Relaxed structures: Ca2Y2Au3

One point defect at a time was put into Ca2Y2Au3: Ca vacancy; Y vacancy. The perfect cell has 28 atoms. Its lattice was held, and the atoms relaxed.

Ca2Y2Au3 (R-3m), relaxed in PBEsol (Quantum ESPRESSO):
{"group": "R-3m", "cell": {"a": 5.009, "c": 24.471}, "sites": [["Au", "3a", 0, 0, 0], ["Au", "6c", 0, 0, 0.2412], ["Ca", "6c", 0, 0, 0.3738], ["Y", "6c", 0, 0, 0.1233]]}

A neutral Ca vacancy in Ca2Y2Au3 (R-3m), 28-atom cell, relaxed in r2SCAN (VASP) (doubtful: the result may have an error that comes from the set-up or the analysis):
{"group": "R3m", "cell": {"a": 10.125, "c": 24.811}, "sites": [["Au", "3a", 0, 0, 0.2631], ["Au", "3a", 0, 0, 0.5017], ["Au", "3a", 0, 0, 0.7398], ["Au", "9b", 0.0006, 0.5003, 0.2612], ["Au", "9b", 0.0157, 0.5079, 0.5009], ["Au", "9b", 0.1722, 0.3444, 0.073], ["Ca", "3a", 0, 0, 0.8769], ["Ca", "9b", 0.0201, 0.51, 0.8661], ["Ca", "9b", 0.1677, 0.3354, 0.4597], ["Y", "3a", 0, 0, 0.3782], ["Y", "3a", 0, 0, 0.623], ["Y", "9b", 0.1678, 0.3357, 0.9562], ["Y", "9b", 0.1761, 0.3522, 0.7132]]}

A neutral Ca vacancy in Ca2Y2Au3 (R-3m), 28-atom cell, relaxed in PBEsol (Quantum ESPRESSO) (doubtful: the result may have an error that comes from the set-up or the analysis):
{"group": "R3m", "cell": {"a": 10.019, "c": 24.471}, "sites": [["Au", "3a", 0, 0, 0.262], ["Au", "3a", 0, 0, 0.5019], ["Au", "3a", 0, 0, 0.7412], ["Au", "9b", 0.0015, 0.5007, 0.2601], ["Au", "9b", 0.0149, 0.5074, 0.5008], ["Au", "9b", 0.172, 0.344, 0.0738], ["Ca", "3a", 0, 0, 0.877], ["Ca", "9b", 0.0178, 0.5089, 0.8671], ["Ca", "9b", 0.1677, 0.3355, 0.4591], ["Y", "3a", 0, 0, 0.3778], ["Y", "3a", 0, 0, 0.6239], ["Y", "9b", 0.1678, 0.3357, 0.9563], ["Y", "9b", 0.1764, 0.3527, 0.7129]]}

A neutral Y vacancy in Ca2Y2Au3 (R-3m), 28-atom cell, relaxed in r2SCAN (VASP):
{"group": "R3m", "cell": {"a": 10.125, "c": 24.811}, "sites": [["Au", "3a", 0, 0, 0.0096], ["Au", "3a", 0, 0, 0.2424], ["Au", "3a", 0, 0, 0.7538], ["Au", "9b", 0.0066, 0.5033, 0.9996], ["Au", "9b", 0.0282, 0.5141, 0.2434], ["Au", "9b", 0.1678, 0.3355, 0.0932], ["Ca", "3a", 0, 0, 0.372], ["Ca", "3a", 0, 0, 0.6297], ["Ca", "9b", 0.0001, 0.5, 0.3739], ["Ca", "9b", 0.0274, 0.5137, 0.6178], ["Y", "3a", 0, 0, 0.1261], ["Y", "9b", 0.0017, 0.5009, 0.8765], ["Y", "9b", 0.1728, 0.3456, 0.4588]]}

A neutral Y vacancy in Ca2Y2Au3 (R-3m), 28-atom cell, relaxed in PBEsol (Quantum ESPRESSO):
{"group": "R3m", "cell": {"a": 10.019, "c": 24.471}, "sites": [["Au", "3a", 0, 0, 0.0095], ["Au", "3a", 0, 0, 0.2438], ["Au", "3a", 0, 0, 0.7533], ["Au", "9b", 0.0075, 0.5038, 0.9996], ["Au", "9b", 0.0281, 0.514, 0.2442], ["Au", "9b", 0.1677, 0.3353, 0.0919], ["Ca", "3a", 0, 0, 0.3734], ["Ca", "3a", 0, 0, 0.6295], ["Ca", "9b", 0.0269, 0.5135, 0.6174], ["Ca", "9b", 0.1667, 0.3335, 0.7074], ["Y", "3a", 0, 0, 0.1265], ["Y", "9b", 0.001, 0.5005, 0.8761], ["Y", "9b", 0.1733, 0.3465, 0.4591]]}
